TiRhAg2 (I4/mmm)

TiRhAg2 was derived from TiRhCu2 (I4/mmm) by replacing Cu by Ag.

Structure relaxed by r2SCAN in our DFT code. Also run on that structure: RPA@r2SCAN (VASP). Relaxed separately: the hybrid HSE06 (our DFT code) and PBEsol (our DFT code).

Computing times, on virtual CPUs of a shared AMD EPYC server
Method | k-points | One run
r2SCAN (our DFT code) | 12×12×12 | 48 s on 1 CPU
r2SCAN (VASP) | 12×12×12 | not given
PBEsol (our DFT code) | 12×12×12 | 27 s on 1 CPU
SCAN+rVV10 (VASP) | 12×12×12 | not given
r2SCAN+rVV10 (our DFT code) | 12×12×12 | 22 s on 1 CPU
HSE06 (our DFT code) | 10×10×10 | 24 s on 8 CPUs
RPA@r2SCAN (VASP) | n/a | not given
PBEsol+DMFT (w2dynamics) | 16×16×16 | not given
One run is the wall time to compute the 4-atom cell from scratch, at fixed geometry with those k-points, plus any analysis of its bands, orbitals and charges, which differs between methods. The RPA's time for a cell covers about twenty starts of its program, on the primitive cell and several k-meshes, which count as one run. DMFT's k-points and times are for primitive cells, which can have fewer atoms, and one run covers its bands and all the iterations of its loop.

The RPA's numerical error is about 5 meV per atom in a crystal with a clear gap and 15 in one without, or at times three times that, so it doesn't resolve smaller differences. The Fermi velocity is from interpolated bands, which at times puts it 10 to 20% too low. HSE06 tends to make a metal's bands too wide and its moments too large, so a GGA is often nearer to measurement. The density of states is a broadened average over interpolated bands, and can be 20% or more from the value at the Fermi level itself.

Tetragonal, I4/mmm (No. 139), with a = 3.747 Å, c = 8.914 Å
Ti 2a (0, 0, 0)
Ag 4d (0, 1/2, 1/4)
Rh 2b (0, 0, 1/2)

At 0 K, r2SCAN finds no imaginary vibration at the zone centre, though HSE06 finds it unstable, with imaginary vibration at the zone centre (down to 78i cm⁻¹).

Property | r2SCAN | HSE06 | PBEsol | RPA@r2SCAN
Formation energy (eV/atom) | −0.196 | −0.215 | −0.220 | −0.173
Volume per atom (Å³) | 15.64 | 15.64 | 15.28 | n/a
Bulk modulus (GPa) | n/a | n/a | 171 | n/a
Density of states at E_F (states/eV per atom) | 0.42 | 0.31 | 0.42 | n/a
Shear modulus (GPa) | n/a | n/a | 66 | n/a
Highest phonon at Γ (cm⁻¹) | 228 | 234 | 232 | n/a
Mean Fermi velocity (10⁵ m/s) | 4.1 | 5.2 | 4.0 | n/a

It has no band gap in r2SCAN. It has none in HSE06 either. The machine-learned potential MACE-MPA-0 disagrees on the shear modulus, giving 47 GPa. Dynamical mean-field theory (PBEsol+DMFT in w2dynamics; U = 4.5 eV and J = 0.67 eV on Rh d; U = 3.7 eV and J = 0.57 eV on Ti d) describes the paramagnet at 600 K. Such results depend on U and J. The paramagnet is a Fermi liquid. It has a mass enhancement of 1.2 and no large unscreened d moment.